Orthorhombic ZrWGe2 from first principles

ZrWGe2 was built from HfTiGe2 (Pmm2; itself made from TiSi by substitution) by replacing Hf by Zr, then replacing Ti by W.

How was it computed?
The geometry is from PBEsol (VASP, 500 eV cutoff) under symmetry constraints. Single-point runs followed with r2SCAN (GPAW).

Computing times, on virtual CPUs of a shared server
Method | k-points | One run
PBEsol (VASP) | 10×5×8 | not given
r2SCAN (GPAW) | 10×5×8 | 3 min on 6 CPUs
One run is the wall time to compute the 8-atom cell from scratch, at fixed geometry with those k-points, plus any analysis of its bands, orbitals and charges, which differs between methods.

The cell's proportions changed by 53% as it relaxed. A machine-learned potential finds that this structure, once disturbed, distorts and gains at least 64 meV per atom. The density of states is a broadened average over interpolated bands, and can be 20% or more from the value at the Fermi level itself.

Where are the atoms?
The crystal is orthorhombic (Pmmn). Its primitive cell in extended XYZ format, in Å:
8
Lattice="4.587 0 0 0 5.901 0 0 0 4.9188" pbc="T T T"
W 0 2.951 0.137
W 2.293 0 2.822
Ge 0 4.454 2.926
Ge 0 1.447 2.926
Ge 2.293 1.504 0.032
Ge 2.293 4.397 0.032
Zr 2.293 2.951 2.36
Zr 0 0 0.599

What does the calculation predict?
Method | Formation energy (eV/atom) | Volume per atom (Å³) | Density of states within 0.4 eV of E_F (states/eV per atom)
PBEsol | −0.152 | 16.64 | 0.52
r2SCAN | n/a | n/a | 0.47

It has no band gap in PBEsol, and the states at the Fermi level are mainly W d and Zr d. The machine-learned potential MACE-MPA-0 has no result, as it relaxes the crystal to another structure.